LaScGa2 (P4/mmm)

The starting structure is a calculated one from the Alexandria database (agm001136492).

Our DFT code relaxed the cell in r2SCAN, with our DFT code's soft PAW datasets, plane waves to 500 eV, Gaussian smearing of 0.1 eV. A copy was also relaxed with PBEsol (our DFT code), the machine-learned potential PET-MAD-S 1.6 and the hybrid HSE06 (our DFT code).

Computing times, on virtual CPUs of a shared AMD EPYC server
Method | k-points | One run
r2SCAN (our DFT code) | 11×11×6 | 34 s on 1 CPU
r2SCAN (VASP) | 11×11×6 | not given
PBEsol (our DFT code) | 11×11×6 | 22 s on 1 CPU
revTPSS (VASP) | 11×11×6 | not given
HSE06 (our DFT code) | 10×10×6 | 39 s on 6 CPUs
HISS (our DFT code) | 10×10×6 | 42 s on 6 CPUs
PET-MAD-S 1.6 | n/a | under 1 s on 1 CPU
One run is the wall time to compute the 4-atom cell from scratch, at fixed geometry with those k-points, plus any analysis of its bands, orbitals and charges, which differs between methods.

HSE06 tends to make a metal's bands too wide and its moments too large, so a GGA is often nearer to measurement. The density of states is a broadened average over interpolated bands, and can be 20% or more from the value at the Fermi level itself.

Formation energy (eV/atom): r2SCAN gives −0.649, PBEsol gives −0.613, PET-MAD-S 1.6 gives −0.633, HSE06 gives −0.641
Bulk modulus (GPa): PBEsol gives 71, HSE06 gives 67
Density of states within 0.4 eV of E_F (states/eV per atom): r2SCAN gives 0.58, PBEsol gives 0.62, HSE06 gives 0.45
Shear modulus (GPa): PBEsol gives 36, HSE06 gives 38

At 0 K, PBEsol finds no imaginary vibration at the zone centre, though PET-MAD-S 1.6 finds it unstable against strain.

Tetragonal, P4/mmm (No. 123), with a = 3.550 Å, c = 7.123 Å
Sc 1b (0, 0, 1/2)
Ga 2h (1/2, 1/2, 0.295)
La 1a (0, 0, 0)